Relaxed structures from a DFT study of B on Y's site in Y2O3 (Ia-3)

They can include metastable forms and reference structures, such as a clean host or a free molecule. Learned potentials proposed many of the starting structures, and made any amorphous part.

A periodic cell (BO48Y31, charge -1, atomic moments summing to 0.5 μB), relaxed in r2SCAN:
80
Lattice="0 0 -10.6087 0 10.6087 0 10.6087 0 0" pbc="T T T"
B 0.524 0.575 -9.969
O 6.832 3.906 -9.595
O 3.862 1.393 -9.519
O 1.478 6.796 -9.546
O 8.902 9.063 -9.385
O 1.158 10.071 -9.352
O 10.009 1.189 -9.348
O 1.034 3.837 -9.226
O 6.335 6.786 -9.242
O 4.179 9.146 -9.226
O 6.792 1.071 -9.144
O 3.924 4.249 -9.137
O 9.257 6.305 -9.113
Y 10.526 8.008 -8.372
Y 5.348 2.656 -8.325
Y 3.002 0.057 -7.957
Y 2.292 5.321 -7.979
Y 7.616 5.294 -7.976
Y 8.318 10.545 -7.974
Y 0.046 2.658 -7.598
Y 5.291 7.949 -7.643
O 1.385 1.043 -6.754
O 9.226 4.237 -6.81
O 3.915 6.335 -6.813
O 6.687 9.545 -6.83
O 4.259 1.491 -6.712
O 6.352 3.803 -6.689
O 1.013 6.808 -6.718
O 9.606 9.114 -6.652
O 9.126 1.398 -6.402
O 1.486 3.91 -6.361
O 6.779 6.667 -6.367
O 3.79 9.219 -6.398
Y 10.598 0.002 -5.264
Y 2.647 2.27 -5.273
Y 7.936 2.974 -5.285
Y 5.298 5.281 -5.299
Y 10.592 5.309 -5.324
Y 2.627 7.616 -5.321
Y 7.954 8.278 -5.321
Y 5.291 10.581 -5.332
O 6.75 1.356 -4.291
O 3.788 3.903 -4.265
O 9.082 6.647 -4.287
O 1.489 9.251 -4.321
O 6.332 9.073 -3.974
O 3.891 0.94 -3.908
O 9.571 3.802 -3.92
O 4.244 6.783 -3.943
O 1.042 1.477 -3.834
O 6.661 4.232 -3.808
O 1.366 6.323 -3.846
O 9.208 9.543 -3.826
Y 5.192 2.572 -2.957
Y 0.009 7.959 -3.006
Y 2.992 5.307 -2.653
Y 8.286 5.287 -2.655
Y 7.602 10.603 -2.681
Y 2.289 0.002 -2.548
Y 10.564 2.64 -2.282
Y 5.305 7.95 -2.333
O 9.069 1.232 -1.73
O 1.404 4.224 -1.474
O 6.666 6.338 -1.526
O 1.235 8.923 -1.545
O 3.973 9.56 -1.51
O 6.336 1.503 -1.364
O 4.297 3.902 -1.392
O 9.558 6.789 -1.398
O 6.786 9.226 -1.071
O 9.13 3.959 -0.997
O 3.807 6.699 -1.041
O 1.118 1.197 -0.47
Y 8.013 2.234 -0.091
Y 2.643 8.316 -0.083
Y 5.281 0.025 -0.043
Y 2.7 2.944 -0.044
Y 0.02 5.322 -0.017
Y 5.314 5.3 -0.015
Y 7.944 7.614 -0.021

A periodic cell (BO48Y31, charge +4), relaxed in HSE06:
80
Lattice="0 0 -10.6087 0 10.6087 0 10.6087 0 0" pbc="T T T"
Y 8.025 2.26 -10.582
Y 2.694 3.031 -10.537
Y 2.781 8.24 -10.523
O 3.827 1.368 -9.614
O 6.872 3.871 -9.595
O 9.331 9.367 -9.583
O 1.498 6.732 -9.545
B 10.38 10.321 -9.499
O 6.367 6.805 -9.255
O 1.054 9.778 -9.289
O 9.947 1.007 -9.202
O 1.034 3.813 -9.239
O 4.2 9.116 -9.214
O 6.767 1.034 -9.134
O 3.934 4.239 -9.143
O 9.233 6.397 -9.144
Y 5.344 2.648 -8.318
Y 10.602 7.862 -8.255
Y 7.624 5.3 -7.969
Y 2.989 0.05 -7.945
Y 2.33 5.295 -7.946
Y 8.248 10.568 -7.841
Y 0.076 2.604 -7.611
Y 5.288 7.911 -7.603
O 9.253 4.209 -6.865
O 1.4 1 -6.762
O 3.917 6.336 -6.778
O 6.655 9.521 -6.788
O 4.265 1.461 -6.737
O 6.355 3.805 -6.713
O 1.065 6.781 -6.678
O 9.552 9.09 -6.681
O 9.129 1.356 -6.385
O 1.503 3.888 -6.389
O 6.788 6.664 -6.369
O 3.763 9.232 -6.354
Y 7.949 2.985 -5.351
Y 0.006 5.26 -5.372
Y 2.701 2.33 -5.34
Y 5.314 5.285 -5.313
Y 2.675 7.583 -5.277
Y 7.915 8.263 -5.322
Y 5.299 10.591 -5.328
Y 10.604 10.602 -5.294
O 6.816 1.346 -4.277
O 9.112 6.65 -4.291
O 3.851 3.9 -4.247
O 1.48 9.189 -4.081
O 1.096 1.518 -3.955
O 9.549 3.828 -3.98
O 4.267 6.773 -3.902
O 6.337 9.116 -3.91
O 3.962 1.048 -3.819
O 6.707 4.246 -3.826
O 1.367 6.281 -3.825
O 9.219 9.523 -3.831
Y 10.506 7.823 -3.14
Y 5.371 2.662 -2.998
Y 2.384 0.072 -2.793
Y 3.035 5.272 -2.662
Y 8.28 5.274 -2.669
Y 7.599 10.53 -2.724
Y 0.051 2.812 -2.445
Y 5.289 7.938 -2.302
O 9.538 0.978 -1.541
O 1.429 4.2 -1.475
O 6.732 6.376 -1.486
O 3.762 9.541 -1.453
O 6.541 1.487 -1.374
O 4.285 3.771 -1.366
O 9.645 6.848 -1.383
O 0.11 0.274 -1.126
O 1.213 1.196 -1.112
O 9.154 3.876 -1.079
O 3.833 6.681 -1.003
O 6.766 9.235 -1.04
Y 5.332 0.018 -0.004
Y 0.014 5.299 -0.001
Y 5.365 5.275 -0.016
Y 7.967 7.632 -0.035

A periodic cell (BO48Y31, charge +3, net moment 1 μB), relaxed in HSE06:
80
Lattice="0 0 -10.6087 0 10.6087 0 10.6087 0 0" pbc="T T T"
Y 7.877 2.373 -10.607
Y 5.289 5.275 -10.603
Y 5.309 10.592 -10.601
Y 2.648 3.002 -10.539
O 10.585 9.535 -9.781
O 9.311 9.241 -9.603
O 3.843 1.383 -9.549
O 9.798 1.49 -9.54
O 6.781 3.939 -9.545
O 1.477 6.773 -9.494
O 1.06 3.889 -9.218
O 6.33 6.81 -9.243
O 4.088 9.147 -9.192
O 6.753 1.068 -9.101
O 3.914 4.243 -9.115
O 9.2 6.335 -9.131
Y 5.328 2.675 -8.288
Y 10.542 7.726 -8.193
Y 8.287 0.032 -7.882
Y 2.341 5.303 -7.926
Y 7.588 5.304 -7.925
Y 3.142 0.092 -7.835
Y 0.073 2.684 -7.635
Y 5.289 7.948 -7.598
O 1.403 0.981 -6.838
O 9.256 4.254 -6.826
O 3.939 6.352 -6.777
O 6.721 9.585 -6.802
O 4.308 1.479 -6.65
O 6.36 3.818 -6.682
O 1.058 6.752 -6.65
O 9.573 9.121 -6.735
O 9.143 1.393 -6.461
O 1.509 3.864 -6.357
O 6.794 6.707 -6.352
O 3.869 9.239 -6.306
Y 7.955 2.989 -5.325
Y 0.021 5.268 -5.29
Y 5.325 5.3 -5.288
Y 2.689 7.593 -5.277
Y 7.981 8.292 -5.287
Y 0.028 10.59 -5.305
Y 2.684 2.284 -5.24
Y 5.356 10.591 -5.223
O 3.839 3.893 -4.254
O 9.133 6.661 -4.291
O 1.515 9.24 -4.303
O 6.876 1.348 -4.214
O 9.559 3.79 -3.947
O 4.288 6.787 -3.91
O 6.429 9.123 -3.868
O 3.938 1.012 -3.777
O 1.071 1.456 -3.844
O 6.697 4.229 -3.824
O 1.407 6.307 -3.821
O 9.276 9.586 -3.81
Y 5.329 2.623 -2.982
Y 0.036 7.924 -2.999
Y 3.027 5.268 -2.672
Y 8.301 5.297 -2.696
Y 2.27 10.494 -2.637
Y 7.681 10.558 -2.604
Y 0.009 2.741 -2.364
Y 5.334 7.948 -2.32
O 1.401 4.211 -1.494
O 6.691 6.323 -1.488
O 1.284 8.897 -1.516
O 3.994 9.571 -1.488
O 6.42 1.461 -1.363
O 4.26 3.76 -1.353
O 9.557 6.768 -1.396
O 9.401 1.056 -1.236
O 9.128 3.923 -1.07
O 3.846 6.644 -1.065
O 6.848 9.209 -0.972
O 1.033 1.412 -0.593
B 10.339 1.198 -0.19
Y 7.904 7.494 -0.085
Y 2.716 8.191 -0.114
Y 0.012 5.307 -0.034

A periodic cell (BO48Y31, charge +2), relaxed in HSE06:
80
Lattice="0 0 -10.6087 0 10.6087 0 10.6087 0 0" pbc="T T T"
Y 8.032 2.212 -10.57
Y 0.025 5.293 -10.594
Y 5.369 5.296 -10.603
Y 2.725 8.285 -10.529
B 10.256 10.325 -9.943
O 3.875 1.395 -9.556
O 6.891 3.883 -9.569
O 1.513 6.731 -9.531
O 9.187 9.3 -9.548
O 0.97 9.709 -9.524
O 9.833 1.016 -9.332
O 1.05 3.803 -9.239
O 6.377 6.825 -9.236
O 4.163 9.117 -9.203
O 6.748 1.023 -9.116
O 3.994 4.29 -9.093
O 9.235 6.397 -9.123
Y 5.356 2.67 -8.303
Y 10.594 7.923 -8.3
Y 3.005 0.083 -7.96
Y 7.641 5.297 -7.954
Y 2.335 5.297 -7.948
Y 8.29 10.548 -7.885
Y 0.068 2.575 -7.659
Y 5.285 7.92 -7.597
O 1.392 0.985 -6.804
O 9.267 4.202 -6.848
O 3.919 6.35 -6.761
O 6.664 9.52 -6.792
O 4.262 1.473 -6.724
O 6.379 3.804 -6.676
O 1.057 6.79 -6.681
O 9.559 9.075 -6.668
O 9.143 1.355 -6.406
O 1.502 3.874 -6.4
O 6.786 6.663 -6.36
O 3.764 9.25 -6.359
Y 2.684 2.326 -5.333
Y 7.995 2.975 -5.316
Y 0.026 5.239 -5.339
Y 5.32 5.289 -5.3
Y 2.651 7.609 -5.272
Y 7.919 8.263 -5.318
Y 0.004 10.592 -5.283
Y 5.313 10.601 -5.325
O 6.834 1.347 -4.261
O 3.835 3.914 -4.254
O 9.117 6.642 -4.271
O 1.452 9.195 -4.069
O 1.057 1.501 -4.008
O 3.981 1.06 -3.852
O 9.605 3.786 -3.923
O 4.264 6.789 -3.908
O 6.332 9.11 -3.913
O 6.723 4.241 -3.814
O 1.367 6.323 -3.834
O 9.196 9.523 -3.846
Y 10.494 7.858 -3.108
Y 5.351 2.668 -2.994
Y 2.408 0.147 -2.717
Y 7.6 10.533 -2.682
Y 8.329 5.224 -2.639
Y 3.024 5.31 -2.646
Y 0.162 2.665 -2.284
Y 5.291 7.932 -2.293
O 1.404 4.36 -1.465
O 6.74 6.361 -1.492
O 9.403 0.863 -1.409
O 6.474 1.48 -1.37
O 4.339 3.856 -1.387
O 9.636 6.817 -1.378
O 3.8 9.529 -1.45
O 1.847 1.617 -1.339
O 9.179 3.824 -1.03
O 3.828 6.706 -0.994
O 6.744 9.227 -1.035
O 10.27 10.4 -0.872
Y 5.309 0.028 -0.002
Y 2.716 3.03 -0.017
Y 7.978 7.639 -0.026

A periodic cell (BO48Y31), relaxed in HSE06:
80
Lattice="0 0 -10.6087 0 10.6087 0 10.6087 0 0" pbc="T T T"
Y 10.607 5.281 -10.6
Y 7.939 7.619 -10.585
Y 2.655 2.984 -10.537
O 3.831 1.373 -9.566
O 6.771 3.909 -9.577
O 1.485 6.771 -9.552
O 1.4 9.941 -9.581
O 8.919 9.084 -9.363
O 1.069 3.852 -9.199
O 6.319 6.761 -9.228
O 4.2 9.075 -9.215
O 6.632 0.997 -9.136
O 9.338 1.73 -9.062
O 3.904 4.247 -9.126
O 9.248 6.297 -9.101
Y 10.509 7.984 -8.372
Y 5.332 2.638 -8.322
Y 8.332 0.045 -8.002
Y 3.008 0.051 -7.97
Y 7.607 5.266 -7.961
Y 2.293 5.331 -7.934
Y 10.572 2.659 -7.602
Y 5.324 7.948 -7.6
O 1.387 1.018 -6.793
O 3.931 6.35 -6.786
O 6.691 9.565 -6.794
O 4.241 1.479 -6.717
O 6.351 3.793 -6.682
O 9.223 4.285 -6.747
O 1.034 6.825 -6.688
O 9.638 9.137 -6.662
O 6.811 6.674 -6.351
O 3.787 9.234 -6.361
O 1.507 3.955 -6.32
O 9.16 1.39 -6.243
Y 10.601 0.009 -5.285
Y 2.659 2.32 -5.32
Y 7.968 2.999 -5.278
Y -0.001 5.327 -5.295
Y 5.316 5.294 -5.306
Y 2.651 7.601 -5.299
Y 7.974 8.319 -5.329
Y 5.329 10.602 -5.335
O 6.767 1.38 -4.282
O 3.825 3.909 -4.263
O 9.139 6.72 -4.226
O 1.513 9.212 -4.181
O 6.337 9.089 -3.965
O 1.11 1.492 -3.865
O 9.582 3.836 -3.901
O 4.246 6.758 -3.93
O 3.94 1.041 -3.847
O 6.696 4.265 -3.8
O 1.367 6.363 -3.765
O 9.231 9.551 -3.814
Y 5.317 2.639 -3.002
Y 10.567 7.978 -2.971
Y 7.596 0.011 -2.654
Y 2.985 5.246 -2.659
Y 2.385 10.6 -2.745
Y 8.314 5.315 -2.636
Y 10.53 2.625 -2.313
Y 5.337 7.92 -2.348
O 9.052 1.254 -1.707
O 1.397 4.138 -1.453
O 6.681 6.324 -1.501
O 3.919 9.495 -1.522
O 6.25 1.438 -1.391
O 4.233 3.771 -1.371
O 9.604 6.825 -1.352
O 1.066 9.323 -1.231
O 3.819 6.63 -1.071
O 6.774 9.197 -1.065
O 9.124 3.983 -1.023
O 1.461 1.026 -0.797
B 1.19 10.368 -0.277
Y 7.989 2.273 -0.02
Y 5.326 5.256 -0.014
Y 2.775 8.207 -0.015
Y 5.321 10.59 -0.013

A periodic cell (BO48Y31, charge -1, net moment 1 μB), relaxed in HSE06:
80
Lattice="0 0 -10.6087 0 10.6087 0 10.6087 0 0" pbc="T T T"
Y 10.6 5.289 -10.59
Y 7.969 7.624 -10.56
Y 2.761 8.226 -10.604
Y 2.656 2.973 -10.546
O 1.395 9.996 -9.653
O 3.807 1.354 -9.57
O 6.764 3.905 -9.577
O 1.485 6.754 -9.579
O 8.964 9.095 -9.365
O 1.066 3.84 -9.211
O 6.332 6.76 -9.223
O 4.224 9.07 -9.214
O 6.629 0.995 -9.131
O 9.34 1.73 -9.069
O 3.9 4.237 -9.13
O 9.253 6.285 -9.102
Y 5.307 2.617 -8.32
Y 10.606 8.049 -8.31
Y 8.336 0.035 -8.005
Y 7.617 5.265 -7.964
Y 2.278 5.323 -7.946
Y 2.938 10.562 -7.922
Y 10.572 2.661 -7.603
Y 5.336 7.955 -7.591
O 1.395 1.097 -6.799
O 3.919 6.347 -6.808
O 6.713 9.569 -6.795
O 4.243 1.461 -6.71
O 6.34 3.784 -6.681
O 9.215 4.27 -6.739
O 0.968 6.715 -6.694
O 9.571 9.116 -6.651
O 9.169 1.373 -6.254
O 1.513 3.949 -6.318
O 6.809 6.669 -6.346
O 3.912 9.226 -6.297
Y 2.599 7.646 -5.402
Y 0.047 10.566 -5.357
Y 5.359 0.006 -5.337
Y 2.668 2.324 -5.33
Y 7.973 2.988 -5.281
Y -0.001 5.302 -5.283
Y 5.304 5.307 -5.308
Y 7.976 8.312 -5.316
O 6.795 1.389 -4.256
O 3.827 3.92 -4.26
O 9.136 6.708 -4.215
O 1.523 9.204 -4.178
O 1.119 1.484 -3.887
O 9.571 3.811 -3.89
O 4.241 6.778 -3.945
O 6.355 9.098 -3.945
O 3.964 1.056 -3.844
O 6.695 4.274 -3.805
O 1.365 6.367 -3.778
O 9.25 9.55 -3.816
Y 5.327 2.65 -2.996
Y 10.577 7.979 -2.974
Y 2.402 10.6 -2.774
Y 2.985 5.271 -2.672
Y 7.615 0.004 -2.644
Y 8.314 5.31 -2.63
Y 10.543 2.604 -2.314
Y 5.332 7.925 -2.346
O 9.069 1.235 -1.677
O 1.399 4.139 -1.469
O 6.682 6.324 -1.497
O 3.919 9.505 -1.516
O 6.256 1.442 -1.385
O 4.24 3.781 -1.373
O 9.608 6.827 -1.354
O 1.06 9.343 -1.281
O 3.815 6.645 -1.066
O 6.78 9.197 -1.052
O 9.121 3.976 -1.023
O 1.456 1.06 -0.875
B 1.185 10.401 -0.345
Y 7.986 2.274 -0.017
Y 5.323 5.265 -0.007
Y 5.308 10.593 -0.002

A periodic cell (BO48Y31, charge -2), relaxed in HSE06:
80
Lattice="0 0 -10.6087 0 10.6087 0 10.6087 0 0" pbc="T T T"
Y 2.623 3.017 -10.576
Y 7.971 7.602 -10.591
Y 2.62 8.321 -10.566
O 3.81 1.379 -9.602
O 6.771 3.925 -9.565
O 1.488 6.633 -9.6
O 9.831 1.49 -9.499
O 8.925 9.046 -9.345
O 1.063 3.837 -9.217
O 6.337 6.753 -9.22
O 4.36 9.148 -9.222
O 6.738 1.094 -9.125
O 3.905 4.245 -9.13
O 9.234 6.243 -9.144
O 1.534 9.352 -8.91
Y 5.298 2.651 -8.279
Y 10.595 7.999 -8.316
Y 2.306 5.335 -7.965
Y 8.3 10.529 -7.979
Y 2.977 10.581 -7.955
Y 7.623 5.274 -7.934
Y 0.071 2.664 -7.609
Y 5.331 7.957 -7.615
O 9.263 4.239 -6.797
O 3.943 6.344 -6.805
O 6.69 9.564 -6.79
O 1.386 1.083 -6.726
O 4.254 1.493 -6.677
O 6.323 3.819 -6.701
O 1.067 6.802 -6.702
O 9.134 1.411 -6.553
O 9.569 9.148 -6.606
O 1.514 3.926 -6.356
O 3.831 9.21 -6.359
O 6.816 6.682 -6.348
Y 2.673 2.29 -5.269
Y 5.338 5.288 -5.311
Y 0.001 5.352 -5.346
Y 2.656 7.623 -5.324
Y 7.974 8.306 -5.285
Y 5.282 10.589 -5.29
Y 10.505 0.102 -5.206
Y 8.078 2.886 -5.177
O 6.657 1.382 -4.342
O 3.837 3.929 -4.254
O 9.111 6.688 -4.287
O 1.5 9.263 -4.288
O 9.652 3.989 -3.933
O 1.412 6.347 -3.85
O 4.283 6.817 -3.931
O 6.379 9.15 -3.918
O 3.913 1.01 -3.781
O 1.17 1.501 -3.79
O 6.71 4.249 -3.824
O 9.242 9.473 -3.762
Y 5.312 2.639 -3.023
Y 0.034 7.933 -2.98
Y 7.731 0.108 -2.738
Y 8.304 5.327 -2.675
Y 3.003 5.314 -2.646
Y 2.263 10.498 -2.627
Y 10.433 2.603 -2.469
Y 5.333 7.992 -2.292
O 1.41 4.237 -1.5
O 6.668 6.337 -1.505
O 1.261 8.911 -1.511
O 3.966 9.618 -1.471
O 6.398 1.506 -1.401
O 4.257 3.792 -1.373
O 9.562 6.762 -1.393
O 9.373 0.924 -1.132
O 9.092 3.898 -1.065
O 3.839 6.689 -1.04
O 6.814 9.226 -1.036
O 1.022 1.395 -0.617
B 10.343 1.157 -0.152
Y 7.865 2.364 -0.026
Y 0.007 5.287 -0.029
Y 5.293 5.319 -0.01
Y 5.353 10.585 -0.007

A periodic cell (BO48Y31, charge +1, net moment 1 μB), relaxed in HSE06:
80
Lattice="0 0 -10.6087 0 10.6087 0 10.6087 0 0" pbc="T T T"
Y 10.602 5.277 -10.602
Y 7.94 7.614 -10.591
Y 2.665 2.977 -10.539
O 3.858 1.372 -9.56
O 6.771 3.92 -9.582
O 1.396 9.951 -9.573
O 1.483 6.759 -9.549
O 8.93 9.085 -9.363
O 1.052 3.818 -9.189
O 6.321 6.767 -9.224
O 4.206 9.083 -9.212
O 6.709 1.043 -9.146
O 9.39 1.7 -9.144
O 3.9 4.245 -9.12
O 9.249 6.298 -9.101
Y 10.515 7.964 -8.365
Y 5.336 2.65 -8.31
Y 3.014 0.053 -7.966
Y 7.608 5.283 -7.958
Y 8.279 10.542 -7.959
Y 2.301 5.341 -7.936
Y 5.306 7.932 -7.597
Y 0.048 2.717 -7.515
O 1.392 1.034 -6.781
O 9.242 4.282 -6.751
O 3.922 6.345 -6.782
O 6.682 9.547 -6.795
O 4.251 1.478 -6.711
O 6.358 3.802 -6.682
O 1.032 6.822 -6.684
O 9.613 9.123 -6.653
O 9.148 1.396 -6.368
O 3.783 9.234 -6.36
O 1.506 3.952 -6.311
O 6.807 6.673 -6.345
Y 10.597 0.003 -5.291
Y 2.674 2.31 -5.3
Y 7.96 2.998 -5.291
Y 5.312 5.298 -5.3
Y 10.606 5.346 -5.273
Y 2.646 7.605 -5.293
Y 7.964 8.297 -5.302
Y 5.318 10.594 -5.324
O 6.779 1.372 -4.287
O 3.82 3.911 -4.261
O 9.14 6.723 -4.216
O 1.498 9.223 -4.188
O 6.336 9.088 -3.957
O 1.094 1.486 -3.868
O 9.578 3.825 -3.909
O 4.241 6.761 -3.926
O 3.937 1.036 -3.844
O 6.696 4.257 -3.806
O 1.362 6.372 -3.756
O 9.231 9.563 -3.814
Y 5.304 2.648 -3.018
Y 10.567 7.985 -2.957
Y 2.98 5.25 -2.653
Y 2.375 10.6 -2.739
Y 7.598 10.606 -2.657
Y 8.307 5.32 -2.643
Y 10.528 2.624 -2.309
Y 5.329 7.921 -2.341
O 9.041 1.253 -1.669
O 6.677 6.325 -1.499
O 3.92 9.509 -1.507
O 6.236 1.445 -1.401
O 4.24 3.774 -1.37
O 1.392 4.129 -1.447
O 9.604 6.819 -1.349
O 1.068 9.325 -1.224
O 3.812 6.637 -1.066
O 6.776 9.202 -1.06
O 9.106 3.98 -1.031
O 1.446 1.031 -0.785
B 1.189 10.368 -0.271
Y 7.871 2.316 -0.133
Y 5.311 5.275 -0.009
Y 2.771 8.211 -0.008
Y 5.32 10.578 -0.008

A periodic cell (BO48Y31, charge +4), relaxed in DD-RSH-CAM:
80
Lattice="0 0 -10.6087 0 10.6087 0 10.6087 0 0" pbc="T T T"
Y 8.004 2.268 -10.601
Y 2.704 3.045 -10.532
Y 2.804 8.227 -10.512
O 3.839 1.377 -9.607
O 6.863 3.869 -9.595
O 1.498 6.735 -9.541
O 9.341 9.365 -9.548
B 10.382 10.305 -9.455
O 6.372 6.796 -9.253
O 1.044 9.766 -9.258
O 9.961 0.98 -9.169
O 1.044 3.823 -9.233
O 9.231 6.396 -9.156
O 4.201 9.123 -9.207
O 6.774 1.039 -9.14
O 3.938 4.241 -9.144
Y 5.348 2.652 -8.314
Y 10.597 7.852 -8.25
Y 7.625 5.297 -7.969
Y 2.996 0.057 -7.936
Y 2.333 5.298 -7.94
Y 8.252 10.573 -7.832
Y 0.083 2.602 -7.607
Y 5.294 7.914 -7.6
O 9.252 4.205 -6.858
O 1.41 1.008 -6.751
O 3.918 6.343 -6.772
O 6.66 9.522 -6.78
O 4.266 1.46 -6.736
O 6.362 3.812 -6.715
O 1.065 6.768 -6.681
O 9.546 9.091 -6.677
O 9.137 1.361 -6.382
O 1.5 3.886 -6.391
O 6.782 6.666 -6.374
O 3.775 9.229 -6.354
Y 0.005 5.256 -5.374
Y 2.7 2.333 -5.339
Y 7.951 2.986 -5.349
Y 5.316 5.285 -5.315
Y 2.674 7.58 -5.282
Y 7.913 8.262 -5.326
Y 5.299 10.593 -5.327
Y 10.602 10.602 -5.295
O 6.807 1.349 -4.273
O 9.111 6.648 -4.297
O 3.856 3.901 -4.247
O 1.47 9.187 -4.08
O 1.1 1.519 -3.959
O 9.547 3.836 -3.979
O 4.261 6.767 -3.903
O 6.337 9.119 -3.909
O 3.953 1.047 -3.828
O 6.706 4.24 -3.833
O 1.369 6.284 -3.838
O 9.209 9.517 -3.84
Y 10.498 7.815 -3.156
Y 5.363 2.662 -3.005
Y 2.38 0.07 -2.805
Y 3.037 5.272 -2.665
Y 8.276 5.271 -2.677
Y 7.591 10.526 -2.728
Y 0.055 2.824 -2.448
Y 5.289 7.933 -2.306
O 9.549 1.003 -1.546
O 1.436 4.198 -1.471
O 6.733 6.375 -1.485
O 6.535 1.479 -1.381
O 4.286 3.785 -1.37
O 9.637 6.833 -1.4
O 3.753 9.534 -1.45
O 1.185 1.196 -1.152
O 0.093 0.308 -1.144
O 9.154 3.879 -1.088
O 3.846 6.683 -1.003
O 6.757 9.227 -1.044
Y 5.332 0.016 -0.001
Y 0.015 5.298 -0.004
Y 5.368 5.277 -0.015
Y 7.965 7.62 -0.045

A periodic cell (BO48Y31, charge +3, net moment 1 μB), relaxed in DD-RSH-CAM:
80
Lattice="0 0 -10.6087 0 10.6087 0 10.6087 0 0" pbc="T T T"
Y 5.311 10.591 -10.604
Y 2.648 3.014 -10.531
O 10.505 9.515 -9.751
O 9.256 9.218 -9.556
O 3.854 1.394 -9.542
O 9.779 1.507 -9.535
O 6.771 3.938 -9.546
O 1.468 6.793 -9.49
O 1.064 3.905 -9.208
O 6.332 6.795 -9.243
O 4.088 9.154 -9.195
O 6.755 1.078 -9.103
O 3.915 4.247 -9.118
O 9.195 6.329 -9.139
Y 5.331 2.682 -8.287
Y 10.521 7.705 -8.181
Y 8.274 0.038 -7.868
Y 2.343 5.308 -7.928
Y 7.59 5.298 -7.929
Y 3.171 0.102 -7.827
Y 0.083 2.688 -7.625
Y 5.297 7.948 -7.6
O 1.422 0.987 -6.828
O 9.256 4.25 -6.816
O 3.939 6.358 -6.777
O 6.727 9.584 -6.789
O 6.369 3.823 -6.684
O 1.055 6.738 -6.657
O 9.571 9.123 -6.732
O 4.318 1.483 -6.647
O 9.155 1.396 -6.462
O 1.512 3.867 -6.354
O 6.791 6.705 -6.358
O 3.883 9.235 -6.311
Y 7.959 2.99 -5.322
Y 0.022 5.265 -5.287
Y 5.325 5.295 -5.293
Y 2.69 7.585 -5.284
Y 7.983 8.286 -5.288
Y 0.03 10.589 -5.309
Y 2.689 2.284 -5.238
Y 5.36 10.589 -5.225
O 9.139 6.661 -4.289
O 1.505 9.226 -4.323
O 6.869 1.348 -4.216
O 3.846 3.891 -4.248
O 9.562 3.794 -3.94
O 4.287 6.777 -3.915
O 6.434 9.125 -3.87
O 3.945 1.01 -3.789
O 1.081 1.45 -3.831
O 6.702 4.229 -3.833
O 1.412 6.306 -3.833
O 9.274 9.581 -3.816
Y 5.332 2.625 -2.986
Y 0.038 7.915 -2.997
Y 3.028 5.271 -2.673
Y 8.302 5.295 -2.698
Y 2.291 10.463 -2.677
Y 7.677 10.553 -2.611
Y 0.015 2.747 -2.357
Y 5.339 7.94 -2.33
O 1.407 4.215 -1.49
O 6.693 6.319 -1.492
O 1.317 8.876 -1.54
O 4.007 9.563 -1.491
O 6.423 1.454 -1.371
O 4.257 3.767 -1.36
O 9.549 6.76 -1.397
O 9.395 1.089 -1.22
O 9.129 3.929 -1.073
O 3.86 6.645 -1.071
O 6.84 9.197 -0.989
O 1.003 1.455 -0.564
B 10.319 1.235 -0.178
Y 7.896 7.487 -0.087
Y 2.731 8.184 -0.128
Y 7.863 2.379 -0.005
Y 0.011 5.308 -0.035
Y 5.288 5.272 -0.001

A periodic cell (BO48Y31, charge +2), relaxed in DD-RSH-CAM:
80
Lattice="0 0 -10.6087 0 10.6087 0 10.6087 0 0" pbc="T T T"
Y 8.03 2.21 -10.57
Y 0.024 5.29 -10.599
Y 5.369 5.301 -10.605
Y 2.727 8.288 -10.524
B 10.231 10.322 -9.931
O 3.877 1.399 -9.55
O 6.881 3.881 -9.564
O 1.507 6.734 -9.535
O 9.178 9.3 -9.54
O 0.936 9.703 -9.526
O 9.815 0.997 -9.315
O 1.051 3.806 -9.24
O 6.377 6.818 -9.231
O 4.157 9.121 -9.197
O 6.749 1.031 -9.124
O 3.992 4.291 -9.101
O 9.231 6.398 -9.136
Y 5.354 2.672 -8.308
Y 10.587 7.929 -8.311
Y 2.329 5.297 -7.954
Y 7.638 5.299 -7.956
Y 3.019 0.086 -7.948
Y 8.291 10.549 -7.885
Y 0.075 2.571 -7.656
Y 5.287 7.919 -7.59
O 1.402 0.989 -6.8
O 9.265 4.197 -6.844
O 3.915 6.351 -6.755
O 6.668 9.514 -6.782
O 4.262 1.465 -6.725
O 6.386 3.811 -6.681
O 1.061 6.785 -6.691
O 9.557 9.083 -6.672
O 9.154 1.359 -6.405
O 1.495 3.87 -6.406
O 6.779 6.668 -6.36
O 3.777 9.246 -6.354
Y 2.682 2.322 -5.333
Y 8 2.978 -5.315
Y 0.026 5.24 -5.346
Y 5.322 5.287 -5.3
Y 2.652 7.6 -5.274
Y 7.925 8.27 -5.32
Y 0.005 10.591 -5.285
Y 5.321 10.599 -5.322
O 6.833 1.35 -4.254
O 3.845 3.908 -4.254
O 9.123 6.641 -4.275
O 1.444 9.19 -4.073
O 1.058 1.49 -4.008
O 3.983 1.063 -3.863
O 9.608 3.792 -3.92
O 4.263 6.783 -3.902
O 6.341 9.12 -3.905
O 6.73 4.236 -3.819
O 1.373 6.321 -3.845
O 9.195 9.52 -3.849
Y 10.492 7.848 -3.124
Y 5.353 2.668 -2.996
Y 2.418 0.149 -2.731
Y 7.604 10.534 -2.676
Y 8.337 5.223 -2.64
Y 3.03 5.304 -2.649
Y 0.166 2.659 -2.282
Y 5.292 7.937 -2.287
O 1.406 4.359 -1.461
O 6.744 6.365 -1.486
O 9.399 0.864 -1.382
O 6.474 1.474 -1.366
O 1.87 1.635 -1.366
O 4.338 3.865 -1.39
O 9.63 6.811 -1.387
O 3.794 9.528 -1.443
O 9.189 3.817 -1.036
O 3.832 6.715 -0.998
O 6.738 9.226 -1.037
O 10.24 10.422 -0.848
Y 5.308 0.03 0.001
Y 2.722 3.036 -0.019
Y 7.974 7.635 -0.026
